Relaxed structures: InGaAs2

One point defect at a time was put into InGaAs2: Ga vacancy; In vacancy. The perfect cell has 28 atoms. Its lattice was held, and the atoms relaxed.

A neutral In vacancy in InGaAs2 (R3m), 28-atom cell, spin-polarized, relaxed in PBEsol (GPAW):
{"group": "R3", "cell": {"a": 11.007, "c": 20.436}, "sites": [["As", "3a", 0, 0, 0.4242], ["As", "3a", 0, 0, 0.9215], ["As", "9b", 0.0478, 0.2395, 0.5982], ["As", "9b", 0.0523, 0.2397, 0.0911], ["As", "9b", 0.1399, 0.7136, 0.9345], ["As", "9b", 0.1807, 0.7012, 0.428], ["Ga", "3a", 0, 0, 0.3026], ["Ga", "9b", 0.0452, 0.2302, 0.9688], ["Ga", "9b", 0.1456, 0.7128, 0.307], ["In", "9b", 0.0646, 0.2527, 0.4676], ["In", "9b", 0.1358, 0.722, 0.8039]]}
